Monoclinic MgHg3S2SeTe from first principles

MgHg3S2SeTe was built from Cd4S2SeTe (Cm; itself made from CdSe by substitution) by replacing Cd by Hg, then replacing 25% of the Hg by Mg in an ordered pattern.

How was it computed?
The DFT code relaxed the cell in r2SCAN, with the DFT code's soft PAW datasets, plane waves to 500 eV, Gaussian smearing of 0.02 eV. A copy was also relaxed with the hybrid HSE06 and PBEsol.

Computing times, on virtual CPUs of a shared AMD EPYC server
Method | k-points | One run
r2SCAN | 6×4×6 | 2.4 min on 1 CPU
PBEsol | 6×4×6 | 96 s on 1 CPU
r2SCAN+D4+SOC | 6×4×6 | 4.5 min on 4 CPUs
HSE06 | 4×2×4 | 2.6 min on 2 CPUs
HISS | 4×2×4 | 2.7 min on 2 CPUs
One run is the wall time to compute the 8-atom cell from scratch, at fixed geometry with those k-points, plus any analysis of its bands, orbitals and charges, which differs between methods. Semilocal runs correct the energies, forces and stresses of HSE06 and HISS for a coarse k-mesh, and a single run's time leaves them out.

Spin-orbit coupling is left out of the properties listed below, though the crystal holds Hg and Te. The formation energy's elemental references include the S8 molecule. The HSE06 k-mesh is coarse, which can put its gap about 0.1 eV off.

Where are the atoms?
The crystal is monoclinic (Cm). Its primitive cell in extended XYZ format, in Å:
8
Lattice="0 4.3456 0 -3.5035 0 6.4465 8.0356 -2.1728 0.0362" pbc="T T T"
S -1.588 0 4.687
S 4.338 2.173 0.862
Se 2.893 0 4.174
Mg 2.816 2.173 2.788
Hg 6.541 2.173 2.058
Hg 0.74 0 5.752
Hg -2.744 2.173 5.472
Te 0.217 2.173 1.721

What does the calculation predict?
Property | Method and value
Band gap (eV) | r2SCAN gives 0.05, HSE06 gives 0.46, PBEsol gives 0.00
Formation energy (eV/atom) | r2SCAN gives −0.492, HSE06 gives −0.511, PBEsol gives −0.403
Volume per atom (Å³) | r2SCAN gives 28.21, HSE06 gives 28.26, PBEsol gives 27.59
Bulk modulus (GPa) | PBEsol gives 42

The r2SCAN gap is so narrow that the bands may be crossed or inverted. The hybrid HISS in a DFT program disagrees on the band gap, giving 0.79 eV.

What is known of its stability?
At 0 K, r2SCAN finds no imaginary vibration at the zone centre. Its r2SCAN energy of mixing from Hg4S2SeTe and Mg4S2SeTe in the Cm structure is +16 meV/atom.